Relaxed structures: Rb2As3

One point defect at a time was put into Rb2As3: As vacancy (site 2 of 2); Rb vacancy (10-fold site); As interstitial. The perfect cell has 30 atoms. Its lattice was held, and the atoms relaxed.

A neutral As vacancy (site 2 of 2) in Rb2As3 (Fmmm), 30-atom cell, spin-polarized, relaxed in r2SCAN:
29
Lattice="0 5.0735 -7.6613 0 5.0735 7.6613 13.8151 -5.0735 0" pbc="T T T"
Rb 2.27 2.645 -3.925
Rb 6.796 2.646 -3.927
Rb 11.44 2.537 -3.824
As 13.737 0 -2.391
As 9.143 5.073 -2.391
As 3.337 0 -1.461
As 5.727 0 -1.462
As 11.666 0 -1.189
As 1.981 5.073 -1.168
As 7.084 5.073 -1.169
As 11.213 5.073 -1.188
Rb 13.763 -2.699 -0.006
Rb 9.116 -2.375 -0.006
Rb 9.116 2.375 -0.006
Rb 13.763 2.699 -0.006
Rb 4.532 2.818 0.164
Rb 4.532 7.329 0.164
As 2.547 0 0.834
As 6.519 0 0.834
As 11.664 0 1.2
As 1.964 5.073 1.222
As 7.101 5.073 1.222
As 11.215 5.073 1.2
As 4.532 0 2.328
As 13.719 0 2.427
As 9.16 5.073 2.428
Rb 2.27 2.429 3.736
Rb 6.796 2.428 3.734
Rb 11.44 2.537 3.837

A neutral As vacancy (site 2 of 2) in Rb2As3 (Fmmm), 30-atom cell, spin-polarized, relaxed in PBEsol:
29
Lattice="0 5.0367 -7.5617 0 5.0367 7.5617 13.5878 -5.0367 0" pbc="T T T"
Rb 2.228 2.616 -3.869
Rb 6.687 2.616 -3.869
Rb 11.252 2.518 -3.774
As 13.506 0 -2.394
As 8.998 5.037 -2.395
As 3.256 0 -1.463
As 5.651 0 -1.468
As 11.434 0 -1.19
As 1.982 5.037 -1.172
As 6.934 5.037 -1.173
As 11.07 5.037 -1.19
Rb 13.534 -2.633 -0.001
Rb 8.972 -2.404 -0.001
Rb 8.972 2.404 -0.001
Rb 13.534 2.633 -0.001
Rb 4.457 2.768 0.153
Rb 4.457 7.305 0.153
As 2.477 0 0.833
As 6.439 0 0.824
As 11.434 0 1.203
As 1.967 5.037 1.222
As 6.949 5.037 1.221
As 11.07 5.037 1.202
As 4.461 0 2.312
As 13.492 0 2.431
As 9.012 5.037 2.431
Rb 2.228 2.421 3.693
Rb 6.687 2.421 3.692
Rb 11.252 2.519 3.788

A neutral Rb vacancy (10-fold site) in Rb2As3 (Fmmm), 30-atom cell, spin-polarized, relaxed in r2SCAN:
{"group": "Fmm2", "cell": {"a": 15.323, "b": 27.63, "c": 10.147}, "sites": [["As", "8d", 0.1564, 0, 0.821], ["As", "16e", 0.0764, 0.0742, 0.8274], ["As", "16e", 0.0772, 0.093, 0.337], ["As", "16e", 0.0778, 0.2424, 0.3367], ["As", "16e", 0.1569, 0.1674, 0.3384], ["Rb", "4a", 0, 0, 0.5564], ["Rb", "8b", 0.25, 0.25, 0.0884], ["Rb", "8c", 0, 0.1658, 0.0715], ["Rb", "8c", 0, 0.1677, 0.6014], ["Rb", "16e", 0.2416, 0.0805, 0.0819]]}

A neutral Rb vacancy (10-fold site) in Rb2As3 (Fmmm), 30-atom cell, spin-polarized, relaxed in PBEsol:
{"group": "Fmm2", "cell": {"a": 15.123, "b": 27.176, "c": 10.073}, "sites": [["As", "8d", 0.1585, 0, 0.8223], ["As", "16e", 0.0779, 0.0758, 0.8263], ["As", "16e", 0.0782, 0.0915, 0.337], ["As", "16e", 0.0788, 0.2436, 0.336], ["As", "16e", 0.159, 0.1673, 0.3385], ["Rb", "4a", 0, 0, 0.5634], ["Rb", "8b", 0.25, 0.25, 0.0879], ["Rb", "8c", 0, 0.1653, 0.0746], ["Rb", "8c", 0, 0.1675, 0.5974], ["Rb", "16e", 0.2416, 0.0802, 0.0819]]}

A neutral As interstitial in Rb2As3 (Fmmm), 30-atom cell, relaxed in r2SCAN:
31
Lattice="0 5.0735 -7.6613 0 5.0735 7.6613 13.8151 -5.0735 0" pbc="T T T"
As 2.461 4.988 -6.358
As 9.21 0.572 -5.575
As 4.497 5.025 -5.102
Rb 6.799 2.452 -3.787
Rb 11.621 2.452 -3.787
Rb 2.305 2.47 -3.707
As 9.21 -0.086 -3.35
As 9.21 5.01 -2.482
As 4.533 -0.07 -2.286
As 0.072 5.004 -2.286
As 7.137 5.109 -1.325
As 11.283 5.109 -1.325
As 2.473 -0.059 -1.076
As 2.132 5.015 -1.076
As 6.576 -0.02 -1.03
As 11.844 -0.02 -1.03
Rb 9.21 -2.233 -0.341
Rb 9.21 2.285 -0.121
Rb 13.812 -2.764 0.096
Rb 4.553 2.623 0.097
Rb 4.608 7.383 0.096
Rb 0.052 7.697 0.097
As 7.127 4.89 1.046
As 11.293 4.89 1.046
As 6.551 -0.058 1.34
As 11.869 -0.058 1.34
As 2.144 4.988 1.304
As 0.108 5.025 2.559
Rb 6.825 2.578 3.786
Rb 11.595 2.578 3.786
Rb 2.3 2.47 3.954

A neutral As interstitial in Rb2As3 (Fmmm), 30-atom cell, relaxed in PBEsol:
31
Lattice="0 5.0367 -7.5617 0 5.0367 7.5617 13.5878 -5.0367 0" pbc="T T T"
As 2.394 4.947 -6.29
As 9.059 0.576 -5.42
As 4.429 4.987 -5.026
Rb 2.267 2.448 -3.686
Rb 6.698 2.468 -3.733
Rb 11.419 2.468 -3.733
As 9.059 -0.108 -3.171
As 9.059 4.967 -2.438
As 4.485 -0.075 -2.334
As 0.044 4.962 -2.334
As 6.983 5.071 -1.275
As 11.134 5.071 -1.275
As 2.424 -0.057 -1.112
As 6.546 -0.001 -1.081
As 11.571 -0.001 -1.081
As 2.105 4.98 -1.112
Rb 9.059 -2.28 -0.278
Rb 9.059 2.328 -0.073
Rb 13.577 -2.7 0.073
Rb 4.478 2.562 0.075
Rb 4.54 7.373 0.073
Rb 0.051 7.598 0.075
As 6.968 4.854 1.101
As 11.149 4.854 1.101
As 6.485 -0.048 1.311
As 11.632 -0.048 1.311
As 2.135 4.947 1.272
As 0.1 4.987 2.536
Rb 6.736 2.528 3.741
Rb 11.381 2.528 3.741
Rb 2.262 2.448 3.876
